Computed properties of CuNi2TeO6 (R3)

This crystal was modelled from CoNi2TeO6 (R3; itself made from Ni3TeO6 by substitution) by replacing Co by Cu.

The geometry is from PBE (VASP, 520 eV cutoff) under symmetry constraints. Values from the machine-learned potential MACE-MPA-0 follow a separate relaxation.

Computing times, on virtual CPUs of a shared server
Method | k-points | One run
PBE (VASP) | 7×7×7 | 2.7 min on 4 CPUs
MACE-MPA-0 | n/a | under 1 s on 1 CPU
One run is the wall time to compute the 10-atom cell from scratch, at fixed geometry with those k-points, plus any analysis of its bands, orbitals and charges, which differs between methods.

The density of states is a broadened average over interpolated bands, and can be 20% or more from the value at the Fermi level itself. PBE often misses the gap of magnetic compounds like this one. Bulk CuNi2TeO6 was computed with one antiparallel order, which can lower its symmetry. At its relaxed geometry under PBE, the parallel order ends about 95 meV per magnetic atom higher, and no other order was tried.

The crystal is trigonal (R3). Its primitive cell in extended XYZ format, in Å:
10
Lattice="2.5746 -4.6998 -1.4865 0 -4.6998 2.9729 -2.5746 -4.6998 -1.4865" pbc="T T T"
O 1.803 -7.874 0.068
O -0.96 -7.874 1.527
O -0.843 -7.874 -1.595
O 0.831 -5.427 -1.292
O -1.535 -5.427 -0.074
O 0.703 -5.427 1.366
Cu 0 -10.92 0
Ni 0 -13.841 0
Ni 0 -6.916 0
Te 0 -4.112 0

Formation energy (eV/atom): PBE gives −0.779
Spin moment per atom (μB): PBE gives 0.10
Volume per atom (Å³): PBE gives 10.79, MACE-MPA-0 gives 10.82
Bulk modulus (GPa): MACE-MPA-0 gives 167
Density of states at E_F (states/eV per atom): PBE gives 0.44

It has no band gap in PBE, and the states at the Fermi level are mainly Cu d, Ni d and O p.

At 0 K, MACE-MPA-0 finds no imaginary vibration in a supercell of 80 atoms.